Relaxed structures: HfTiTaN3

Films of HfTiTaN3 with (11-20) faces were cut to different thicknesses. Each has the bulk's composition, and bare surfaces. The in-plane lattice was held at the bulk's, and all atoms relaxed.

The (11-20) surface of HfTiTaN3 (P3m1), 4.6 Å film, relaxed in LDA:
18
Lattice="7.4922 0 0 0 5.3148 0 0 0 16.0719" pbc="T T F"
Hf 5.044 0.875 6.495
N 3.684 2.7 6.535
N 1.233 0.87 6.568
N 6.307 4.42 6.561
Ti 0.012 2.592 6.677
Ta 2.454 4.496 6.708
N 3.808 0.079 8.036
N 6.275 1.729 8.036
Ta 2.467 1.815 8.036
N 1.155 3.5 8.036
Hf 5.029 3.548 8.036
Ti 7.482 5.257 8.036
Ti 0.012 2.592 9.395
Ta 2.454 4.496 9.364
N 1.233 0.87 9.504
N 3.684 2.7 9.537
N 6.307 4.42 9.511
Hf 5.044 0.875 9.576

The (11-20) surface of HfTiTaN3 (P3m1), 6.1 Å film, relaxed in LDA:
24
Lattice="7.4922 0 0 0 5.3148 0 0 0 17.6079" pbc="T T F"
Hf 5.017 0.873 6.482
N 3.676 2.672 6.542
N 1.237 0.887 6.554
N 6.307 4.442 6.563
Ti 0.056 2.584 6.741
Ta 2.447 4.502 6.732
Ti 0.001 5.291 7.936
N 3.787 0.062 7.994
N 6.275 1.726 7.987
Ta 2.461 1.794 7.998
N 1.165 3.517 8.031
Hf 5.032 3.539 7.971
N 1.165 0.86 9.577
Hf 5.032 0.882 9.637
N 3.787 2.72 9.614
N 6.275 4.384 9.621
Ta 2.461 4.451 9.61
Ti 0.001 2.634 9.671
Ta 2.447 1.844 10.876
Ti 0.056 5.241 10.867
N 6.307 1.785 11.045
N 3.676 0.014 11.066
N 1.237 3.544 11.054
Hf 5.017 3.531 11.126

The (11-20) surface of HfTiTaN3 (P3m1), 7.7 Å film, relaxed in LDA:
30
Lattice="7.4922 0 0 0 5.3148 0 0 0 19.1439" pbc="T T F"
Hf 4.995 0.831 6.495
N 1.192 0.907 6.473
N 3.71 2.645 6.567
N 6.321 4.449 6.582
Ta 2.385 4.598 6.686
Ti 0.075 2.581 6.754
Ta 2.458 1.776 7.899
Hf 5.033 3.529 7.92
Ti 0.005 5.285 7.94
N 3.763 0.011 8.042
N 6.285 1.736 7.994
N 1.22 3.526 8.056
N 1.236 0.923 9.572
Hf 5.06 0.874 9.572
Ti 0.045 2.635 9.572
N 3.688 2.685 9.572
N 6.307 4.386 9.572
Ta 2.435 4.469 9.572
N 3.763 0.011 11.102
N 1.22 3.526 11.088
N 6.285 1.736 11.15
Ta 2.458 1.776 11.245
Hf 5.033 3.529 11.224
Ti 0.005 5.285 11.204
Ti 0.075 2.581 12.39
Ta 2.385 4.598 12.458
Hf 4.995 0.831 12.649
N 3.71 2.645 12.577
N 6.321 4.449 12.562
N 1.192 0.907 12.671

The (11-20) surface of HfTiTaN3 (P3m1), 9.2 Å film, relaxed in LDA:
36
Lattice="7.4922 0 0 0 5.3148 0 0 0 20.6799" pbc="T T F"
N 1.201 0.884 6.528
Hf 5.049 0.855 6.508
N 3.681 2.669 6.561
N 6.325 4.43 6.571
Ti 0.045 2.582 6.734
Ta 2.405 4.538 6.734
Ta 2.467 1.771 7.937
Hf 5.023 3.544 7.938
N 3.794 0.046 7.984
N 6.287 1.746 8.004
N 1.175 3.509 8.016
Ti 7.487 5.282 8
Hf 5.042 0.893 9.542
Ti 0.038 2.644 9.546
Ta 2.439 4.454 9.501
N 1.229 0.91 9.62
N 3.69 2.662 9.595
N 6.308 4.414 9.585
N 3.69 0.004 11.084
N 6.308 1.757 11.095
N 1.229 3.567 11.06
Hf 5.042 3.55 11.138
Ti 0.038 5.302 11.134
Ta 2.439 1.796 11.179
N 1.175 0.852 12.664
Hf 5.023 0.887 12.742
Ti 7.487 2.625 12.68
N 3.794 2.703 12.696
Ta 2.467 4.429 12.743
N 6.287 4.403 12.675
Ta 2.405 1.881 13.946
Ti 0.045 5.239 13.946
N 3.681 0.011 14.118
N 6.325 1.773 14.109
N 1.201 3.542 14.152
Hf 5.049 3.513 14.171
